Relaxed structures: Hf2MoPt

In Hf2MoPt, one Hf atom in 16 was replaced by V, Zr or W. All runs used one cell of 32 atoms, in which the atoms and the lattice relaxed.

V substituting for Hf in Hf2MoPt (P4/mmm), 1 in 16, relaxed in r2SCAN:
{"group": "I4mm", "cell": {"a": 9.397, "c": 12.912}, "sites": [["Hf", "2a", 0, 0, 0.1253], ["Hf", "2a", 0, 0, 0.3808], ["Hf", "2a", 0, 0, 0.6266], ["Hf", "4b", 0, 0.5, 0.1213], ["Hf", "4b", 0, 0.5, 0.3759], ["Hf", "8c", 0.2486, 0.2486, 0.8766], ["Hf", "8c", 0.2499, 0.2499, 0.6214], ["Mo", "8d", 0, 0.2427, 0.9969], ["Mo", "8d", 0, 0.2516, 0.4994], ["Pt", "8d", 0, 0.2447, 0.7509], ["Pt", "8d", 0, 0.2502, 0.2494], ["V", "2a", 0, 0, 0.8942]]}

V substituting for Hf in Hf2MoPt (P4/mmm), 1 in 16, relaxed in PBEsol:
{"group": "I4mm", "cell": {"a": 9.336, "c": 12.797}, "sites": [["Hf", "2a", 0, 0, 0.1247], ["Hf", "2a", 0, 0, 0.3802], ["Hf", "2a", 0, 0, 0.6262], ["Hf", "4b", 0, 0.5, 0.1216], ["Hf", "4b", 0, 0.5, 0.3757], ["Hf", "8c", 0.2486, 0.2486, 0.8765], ["Hf", "8c", 0.2499, 0.2499, 0.6216], ["Mo", "8d", 0, 0.2432, 0.997], ["Mo", "8d", 0, 0.2514, 0.4994], ["Pt", "8d", 0, 0.244, 0.7512], ["Pt", "8d", 0, 0.2501, 0.2494], ["V", "2a", 0, 0, 0.8934]]}

Zr substituting for Hf in Hf2MoPt (P4/mmm), 1 in 16, relaxed in r2SCAN:
{"group": "I4mm", "cell": {"a": 9.435, "c": 12.978}, "sites": [["Hf", "2a", 0, 0, 0.1229], ["Hf", "2a", 0, 0, 0.3783], ["Hf", "2a", 0, 0, 0.6221], ["Hf", "4b", 0, 0.5, 0.1216], ["Hf", "4b", 0, 0.5, 0.378], ["Hf", "8c", 0.2494, 0.2494, 0.3781], ["Hf", "8c", 0.2499, 0.2499, 0.622], ["Mo", "8d", 0, 0.2499, 0.5], ["Mo", "8d", 0, 0.2502, 0.0001], ["Pt", "8d", 0, 0.2498, 0.25], ["Pt", "8d", 0, 0.2522, 0.7496], ["Zr", "2a", 0, 0, 0.8781]]}

Zr substituting for Hf in Hf2MoPt (P4/mmm), 1 in 16, relaxed in PBEsol:
{"group": "I4mm", "cell": {"a": 9.373, "c": 12.859}, "sites": [["Hf", "2a", 0, 0, 0.123], ["Hf", "2a", 0, 0, 0.3781], ["Hf", "2a", 0, 0, 0.6224], ["Hf", "4b", 0, 0.5, 0.1218], ["Hf", "4b", 0, 0.5, 0.3778], ["Hf", "8c", 0.2495, 0.2495, 0.3778], ["Hf", "8c", 0.2499, 0.2499, 0.6222], ["Mo", "8d", 0, 0.2499, 0.5], ["Mo", "8d", 0, 0.2501, 0.0001], ["Pt", "8d", 0, 0.2499, 0.25], ["Pt", "8d", 0, 0.2519, 0.7497], ["Zr", "2a", 0, 0, 0.878]]}

W substituting for Hf in Hf2MoPt (P4/mmm), 1 in 16, relaxed in r2SCAN:
{"group": "I4mm", "cell": {"a": 9.419, "c": 12.901}, "sites": [["Hf", "2a", 0, 0, 0.1262], ["Hf", "2a", 0, 0, 0.3812], ["Hf", "2a", 0, 0, 0.6268], ["Hf", "4b", 0, 0.5, 0.1213], ["Hf", "4b", 0, 0.5, 0.3756], ["Hf", "8c", 0.2497, 0.2497, 0.8767], ["Hf", "8c", 0.2498, 0.2498, 0.6216], ["Mo", "8d", 0, 0.2432, 0.9969], ["Mo", "8d", 0, 0.2517, 0.4998], ["Pt", "8d", 0, 0.2463, 0.7507], ["Pt", "8d", 0, 0.2503, 0.2492], ["W", "2a", 0, 0, 0.892]]}

W substituting for Hf in Hf2MoPt (P4/mmm), 1 in 16, relaxed in PBEsol:
{"group": "I4mm", "cell": {"a": 9.358, "c": 12.788}, "sites": [["Hf", "2a", 0, 0, 0.1256], ["Hf", "2a", 0, 0, 0.3806], ["Hf", "2a", 0, 0, 0.6264], ["Hf", "4b", 0, 0.5, 0.1216], ["Hf", "4b", 0, 0.5, 0.3756], ["Hf", "8c", 0.2497, 0.2497, 0.8767], ["Hf", "8c", 0.2499, 0.2499, 0.6218], ["Mo", "8d", 0, 0.2439, 0.997], ["Mo", "8d", 0, 0.2515, 0.4998], ["Pt", "8d", 0, 0.246, 0.7509], ["Pt", "8d", 0, 0.2502, 0.2493], ["W", "2a", 0, 0, 0.8909]]}
